Computed properties of NaBiO3 (C2/m)

NaBiO3 was modelled from LiNbO3 (R-3c) by replacing Nb by Bi, then replacing Li by Na, then relaxing it anew from a structure of space group C2/m.

We optimised the atoms and lattice with plane-wave r2SCAN in our DFT code, keeping the symmetry. We then ran the hybrid HSE06@PBE (GPAW) on the result. For comparison we relaxed it with PBEsol (our DFT code).

Computing times, on virtual CPUs of a shared Intel Xeon (Granite Rapids) server
Method | k-points | One run
r2SCAN (our DFT code) | 5×5×4 | 96 s on 1 CPU
r2SCAN (VASP) | 5×5×4 | not given
PBEsol (our DFT code) | 5×5×4 | 42 s on 1 CPU
LAK (VASP) | 5×5×4 | not given
HSE06@PBE (GPAW) | 3×3×3 | not given
One run is the wall time to compute the 10-atom cell from scratch, at fixed geometry with those k-points, plus any analysis of its bands, orbitals and charges, which differs between methods.

Spin-orbit coupling is left out of the properties listed below, though the crystal holds Bi.

data_NaBiO3
_symmetry_space_group_name_H-M 'C2/m'
_symmetry_Int_Tables_number 12
_cell_length_a 5.442
_cell_length_b 10.055
_cell_length_c 5.64
_cell_angle_alpha 90
_cell_angle_beta 103.36
_cell_angle_gamma 90
loop_
_atom_site_label
_atom_site_fract_x
_atom_site_fract_y
_atom_site_fract_z
Na1 0 0.3561 0.5
O1 0.1909 0 0.2079
O2 0.2483 0.2979 0.2247
Bi1 0 0.1609 0

Bi has 6 O at 2.11 to 2.13 Å.

Property | r2SCAN | HSE06@PBE | PBEsol
Band gap (eV) | 1.62 | 2.58 | 1.18
Formation energy (eV/atom) | −1.239 | n/a | −1.174
Volume per atom (Å³) | 15.01 | n/a | 15.22
Bulk modulus (GPa) | n/a | n/a | 54
Harmonic-mean electron mass (m_e) | 0.394 | n/a | 0.373
Shear modulus (GPa) | n/a | n/a | 24

In r2SCAN the gap is indirect; the valence edge is mainly O p; the conduction edge is mainly O p and Bi s.

A sample of this composition has been made, with a cell that fits R-3 (Kumada et al., 2000).

At 0 K, PBEsol finds no imaginary vibration at the zone centre. In r2SCAN another structure, of space group R-3, lies 36 meV/atom lower.